Relaxed structures: GaAlO3

One point defect at a time was put into GaAlO3: Ga-on-Al antisite; O interstitial. The perfect cell has 40 atoms. Its lattice was held, and the atoms relaxed.

A neutral Ga-on-Al antisite in GaAlO3 (R-3), 40-atom cell, relaxed in PBEsol (VASP):
{"group": "R3", "cell": {"a": 9.773, "c": 13.259}, "sites": [["Al", "3a", 0, 0, 0.8494], ["Al", "9b", 0, 0.5002, 0.1507], ["Al", "9b", 0.1676, 0.3353, 0.1826], ["Ga", "3a", 0, 0, 0.1463], ["Ga", "3a", 0, 0, 0.3582], ["Ga", "3a", 0, 0, 0.6414], ["Ga", "9b", 0.0025, 0.5003, 0.3583], ["Ga", "9b", 0.1659, 0.8326, 0.974], ["O", "9b", 0.0057, 0.6549, 0.2468], ["O", "9b", 0.0073, 0.1589, 0.2495], ["O", "9b", 0.0125, 0.1835, 0.5809], ["O", "9b", 0.0164, 0.3378, 0.0871], ["O", "9b", 0.0176, 0.8323, 0.0846], ["O", "9b", 0.1547, 0.1489, 0.7529], ["O", "9b", 0.1624, 0.6781, 0.0866], ["O", "9b", 0.1722, 0.4884, 0.581]]}

A neutral O interstitial in GaAlO3 (R-3), 40-atom cell, relaxed in PBEsol (VASP):
41
Lattice="-4.8864 -2.8212 4.4196 -4.8864 2.8212 -4.4196 0 -5.6424 -4.4196" pbc="T T T"
Al -4.894 -2.86 -6.849
O -4.194 -4.163 -5.582
O -6.396 -2.817 -5.58
O -4.115 -1.604 -5.564
Ga -7.322 -4.296 -4.775
Ga -2.465 -4.2 -4.762
Ga -4.866 -0.028 -4.781
Ga -4.896 -2.861 -4.095
O -8.117 -5.571 -3.281
O -3.223 -5.451 -3.328
O -5.847 -4.322 -3.307
O -0.956 -4.306 -3.277
O -8.026 -3.047 -3.26
O -3.144 -2.922 -3.304
O -3.39 -0.078 -3.292
O -5.564 1.276 -3.317
O -5.63 -1.323 -3.248
Al -4.876 -5.671 -2.451
Al -2.424 -1.44 -2.463
Al -7.288 -1.545 -2.405
Al -7.344 -4.312 -2.023
Al -2.438 -4.244 -2.019
Al -4.872 -0.047 -2.002
O -6.381 -5.628 -1.163
O -4.133 -4.427 -1.249
O -1.678 -2.711 -1.211
O -8.801 -1.39 -1.19
O -1.677 -0.127 -1.167
O -4.225 -6.939 -1.052
O -6.64 -2.8 -1.146
O -3.897 -1.414 -1.13
O -6.487 -0.236 -1.087
Ga -4.905 -2.889 -0.419
Ga -2.375 -1.302 0.26
Ga -4.867 -5.673 0.359
Ga -7.304 -1.448 0.351
O -3.258 -3.457 0.636
O -5.647 -4.091 1.123
O -5.568 -1.564 1.139
O -3.27 -2.345 1.611
Al -4.909 -2.806 2.476
